Orthorhombic Ga5N2PAs2 from first principles

Ga5N2PAs2 was modelled from In5N2PAs2 (Imm2; itself made from InAs by substitution) by replacing In by Ga.

How was it computed?
Structure relaxed by r2SCAN in the program VASP. Relaxed separately: PBEsol (VASP) and the machine-learned potential PET-MAD-S 1.6.

Computing times, on virtual CPUs of a shared Intel Xeon server
Method | k-points | One run
r2SCAN (VASP) | 8×8×8 | 2.8 min on 6 CPUs
PBEsol (VASP) | 8×8×8 | 4.3 min on 2 CPUs
SCAN+rVV10 (VASP) | 8×8×8 | 5.1 min on 4 CPUs
HSE06 (VASP) | 8×8×8 | 2.6 h on 16 CPUs
PET-MAD-S 1.6 | n/a | under 1 s on 1 CPU
One run is the wall time to compute the 10-atom cell from scratch, at fixed geometry with those k-points, plus any analysis of its bands, orbitals and charges, which differs between methods. HSE06 (VASP) takes its exact exchange from every second k-point along each axis.

The formation energy's elemental references include orthorhombic P. The density of states is a broadened average over interpolated bands, and can be 20% or more from the value at the Fermi level itself.

Where are the atoms?
data_Ga5N2PAs2
_symmetry_space_group_name_H-M 'Imm2'
_symmetry_Int_Tables_number 44
_cell_length_a 3.652
_cell_length_b 18.535
_cell_length_c 5.063
_cell_angle_alpha 90
_cell_angle_beta 90
_cell_angle_gamma 90
loop_
_atom_site_label
_atom_site_fract_x
_atom_site_fract_y
_atom_site_fract_z
N1 0 0.2093 0.989
P1 0 0 0.0019
As1 0 0.387 0.9984
Ga1 0.5 0 0.2747
Ga2 0 0.1159 0.7971
Ga3 0 0.2841 0.7022

What is known of its stability?
At 0 K, PET-MAD-S 1.6 finds no imaginary vibration in a supercell of 80 atoms.

What does the calculation predict?
Property | Method and value
Formation energy (eV/atom) | r2SCAN gives −0.325, PBEsol gives −0.243, PET-MAD-S 1.6 gives −0.306
Volume per atom (Å³) | r2SCAN gives 17.14, PBEsol gives 17.01, PET-MAD-S 1.6 gives 17.11
Bulk modulus (GPa) | PET-MAD-S 1.6 gives 96
Density of states at E_F (states/eV per atom) | r2SCAN gives 0.01, PBEsol gives 0.02

It has no band gap in r2SCAN.